Relaxed structures: Ag2AuBr3

In Ag2AuBr3, every Br atom was replaced by Cl or I. Each began in the structure of Ag2AuBr3, and the atoms and the lattice relaxed within its symmetry.

Ag2AuCl3 (P-3m1), unstable to distortion according to a learned potential, relaxed in PBEsol:
{"group": "P-3m1", "cell": {"a": 3.911, "c": 9.15}, "sites": [["Ag", "2d", "1/3", "2/3", 0.332], ["Au", "1a", 0, 0, 0], ["Cl", "1b", 0, 0, 0.5], ["Cl", "2d", "1/3", "2/3", 0.8338]]}

Ag2AuCl3 (P-3m1), held on the lattice of Ag2AuBr3, relaxed in PBEsol:
{"group": "P-3m1", "cell": {"a": 4.029, "c": 9.719}, "sites": [["Ag", "2d", "1/3", "2/3", 0.3306], ["Au", "1a", 0, 0, 0], ["Cl", "1b", 0, 0, 0.5], ["Cl", "2d", "1/3", "2/3", 0.8366]]}
